Relaxed structures: K2LaRuO6

In K2LaRuO6, one K atom in 6 was replaced by Rb or Ba. All runs used one cell of 30 atoms, in which the atoms and the lattice relaxed.

K2LaRuO6 (Fm-3m), relaxed in SG4 (VASP):
{"group": "Fm-3m", "cell": {"a": 8.457}, "sites": [["K", "8c", 0.25, 0.25, 0.25], ["La", "4a", 0, 0, 0], ["O", "24e", 0, 0, 0.2782], ["Ru", "4b", 0, 0, 0.5]]}

Rb substituting for K in K2LaRuO6 (Fm-3m), 1 in 6, relaxed in r2SCAN (VASP):
{"group": "I-4m2", "cell": {"a": 6.01, "c": 25.499}, "sites": [["K", "2a", 0, 0, 0], ["K", "4e", 0, 0, 0.1669], ["K", "4e", 0, 0, 0.3329], ["La", "2c", 0, 0.5, 0.25], ["La", "4f", 0, 0.5, 0.5836], ["O", "4f", 0, 0.5, 0.0102], ["O", "4f", 0, 0.5, 0.1574], ["O", "4f", 0, 0.5, 0.6762], ["O", "8h", 0.221, 0.279, 0.75], ["O", "16j", 0.2206, 0.2783, 0.0841], ["Rb", "2b", 0, 0, 0.5], ["Ru", "2d", 0, 0.5, 0.75], ["Ru", "4f", 0, 0.5, 0.0839]]}

Rb substituting for K in K2LaRuO6 (Fm-3m), 1 in 6, relaxed in PBEsol (VASP):
{"group": "I-4m2", "cell": {"a": 5.982, "c": 25.378}, "sites": [["K", "2a", 0, 0, 0], ["K", "4e", 0, 0, 0.1669], ["K", "4e", 0, 0, 0.3329], ["La", "2c", 0, 0.5, 0.25], ["La", "4f", 0, 0.5, 0.5836], ["O", "4f", 0, 0.5, 0.0098], ["O", "4f", 0, 0.5, 0.1576], ["O", "4f", 0, 0.5, 0.676], ["O", "8h", 0.2218, 0.2782, 0.75], ["O", "16j", 0.2214, 0.2777, 0.084], ["Rb", "2b", 0, 0, 0.5], ["Ru", "2d", 0, 0.5, 0.75], ["Ru", "4f", 0, 0.5, 0.0838]]}

Rb substituting for K in K2LaRuO6 (Fm-3m), 1 in 6, relaxed in SG4 (VASP):
{"group": "I-4m2", "cell": {"a": 5.986, "c": 25.398}, "sites": [["K", "2a", 0, 0, 0], ["K", "4e", 0, 0, 0.1669], ["K", "4e", 0, 0, 0.333], ["La", "2c", 0, 0.5, 0.25], ["La", "4f", 0, 0.5, 0.5836], ["O", "4f", 0, 0.5, 0.0099], ["O", "4f", 0, 0.5, 0.1576], ["O", "4f", 0, 0.5, 0.6761], ["O", "8h", 0.2217, 0.2783, 0.75], ["O", "16j", 0.2213, 0.2778, 0.084], ["Rb", "2b", 0, 0, 0.5], ["Ru", "2d", 0, 0.5, 0.75], ["Ru", "4f", 0, 0.5, 0.0838]]}

Ba substituting for K in K2LaRuO6 (Fm-3m), 1 in 6, relaxed in r2SCAN (VASP):
{"group": "I-4m2", "cell": {"a": 6.006, "c": 25.515}, "sites": [["Ba", "2b", 0, 0, 0.5], ["K", "2a", 0, 0, 0], ["K", "4e", 0, 0, 0.1672], ["K", "4e", 0, 0, 0.3317], ["La", "2c", 0, 0.5, 0.25], ["La", "4f", 0, 0.5, 0.5851], ["O", "4f", 0, 0.5, 0.0074], ["O", "4f", 0, 0.5, 0.1557], ["O", "4f", 0, 0.5, 0.6764], ["O", "8h", 0.2221, 0.2779, 0.75], ["O", "16j", 0.2198, 0.2745, 0.4192], ["Ru", "2d", 0, 0.5, 0.75], ["Ru", "4f", 0, 0.5, 0.0824]]}

Ba substituting for K in K2LaRuO6 (Fm-3m), 1 in 6, relaxed in PBEsol (VASP):
{"group": "I-4m2", "cell": {"a": 5.975, "c": 25.384}, "sites": [["Ba", "2b", 0, 0, 0.5], ["K", "2a", 0, 0, 0], ["K", "4e", 0, 0, 0.1674], ["K", "4e", 0, 0, 0.3317], ["La", "2c", 0, 0.5, 0.25], ["La", "4f", 0, 0.5, 0.5849], ["O", "4f", 0, 0.5, 0.0071], ["O", "4f", 0, 0.5, 0.1559], ["O", "4f", 0, 0.5, 0.6762], ["O", "8h", 0.2228, 0.2772, 0.75], ["O", "16j", 0.2202, 0.2737, 0.4194], ["Ru", "2d", 0, 0.5, 0.75], ["Ru", "4f", 0, 0.5, 0.0822]]}

Ba substituting for K in K2LaRuO6 (Fm-3m), 1 in 6, relaxed in SG4 (VASP):
{"group": "I-4m2", "cell": {"a": 5.979, "c": 25.4}, "sites": [["Ba", "2b", 0, 0, 0.5], ["K", "2a", 0, 0, 0], ["K", "4e", 0, 0, 0.1674], ["K", "4e", 0, 0, 0.3319], ["La", "2c", 0, 0.5, 0.25], ["La", "4f", 0, 0.5, 0.5849], ["O", "4f", 0, 0.5, 0.0071], ["O", "4f", 0, 0.5, 0.1557], ["O", "4f", 0, 0.5, 0.6762], ["O", "8h", 0.2228, 0.2772, 0.75], ["O", "16j", 0.2201, 0.2737, 0.4195], ["Ru", "2d", 0, 0.5, 0.75], ["Ru", "4f", 0, 0.5, 0.0822]]}
